Magnetic moments of TiCrSi4 (P2)

The starting structure is Materials Project mp-1216927.

Method
VASP relaxed the atoms and the lattice in PBE, with PBE PAW potentials (Si, Ti_pv, Cr_pv), a 520 eV cutoff, Gaussian smearing of 0.1 eV and 7×2×7 k-points along the computed cell's own vectors. The spins are collinear and spin–orbit coupling is left out, so no moment has an orbital part. An atom's moment is the part within a sphere round it, so the atoms' moments needn't add up to the cell's.

Computing times, on virtual CPUs of a shared Intel Xeon server
Method | k-points | Work | Runs | Total CPU time
PBE (VASP) | 7×2×7 | 1 cell of 18 atoms, relaxed | 4 | 4 h
A total includes any relaxation, mostly from another method's geometry, and further runs for band edges, spin states, other properties or references, whose cells and meshes can differ.

The PBE formation energy is against the pure elements, each relaxed by the same method, and has no fitted corrections. In a test on known compounds, such values lay typically 0.05 eV per atom from measured enthalpies, and over 0.18 in one case of ten. It doesn't show whether the crystal is stable against other compounds.

Results
Net spin moment of the 18-atom cell: PBE gives 0.00 μB
Formation energy: PBE gives −0.416 eV/atom
Volume: PBE gives 13.04 Å³ per atom

In PBE the state given has no atom with a moment of 0.1 μB or more, and no gap or one of under 0.1 eV. Its spins started with sizes of 3 μB on Cr. The crystal was first relaxed from a start with parallel spins, and two other patterns of signs were then tried at that geometry. Both ended with much the same moments as the first. An order that wasn't tried may lie lower. The relaxation kept the symmetry of the atoms and their starting spins. Any distortions of under 0.02 Å were then averaged out.

Structure
The crystal is monoclinic (P2). Its 18-atom cell in JSON:
{"lattice_angstrom": [[4.5873, 0.0, -0.0014], [0.0, 12.7876, 0.0], [-2.2739, 0.0, 4.0012]], "species": ["Si", "Si", "Si", "Si", "Si", "Si", "Si", "Si", "Si", "Si", "Si", "Si", "Ti", "Ti", "Ti", "Cr", "Cr", "Cr"], "fractional": [[0.8403, 0.9131, 0.6678], [0.8351, 0.418, 0.6696], [0.3285, 0.7523, 0.157], [0.322, 0.2531, 0.1576], [0.8414, 0.5845, 0.1614], [0.8351, 0.079, 0.1562], [0.1597, 0.9131, 0.3322], [0.1649, 0.418, 0.3304], [0.6715, 0.7523, 0.843], [0.678, 0.2531, 0.8424], [0.1586, 0.5845, 0.8386], [0.1649, 0.079, 0.8438], [0.0, 0.2489, 0.5], [0.5, 0.5859, 0.5], [0.5, 0.0821, 0.5], [0.5, 0.9141, 0.0], [0.5, 0.4201, 0.0], [0.0, 0.7492, 0.5]]}

Spin moments in μB, in the same order of atoms:
PBE: 0.00 0.00 0.00 0.00 0.00 0.00 0.00 0.00 0.00 0.00 0.00 0.00 0.00 0.00 0.00 0.00 0.00 0.00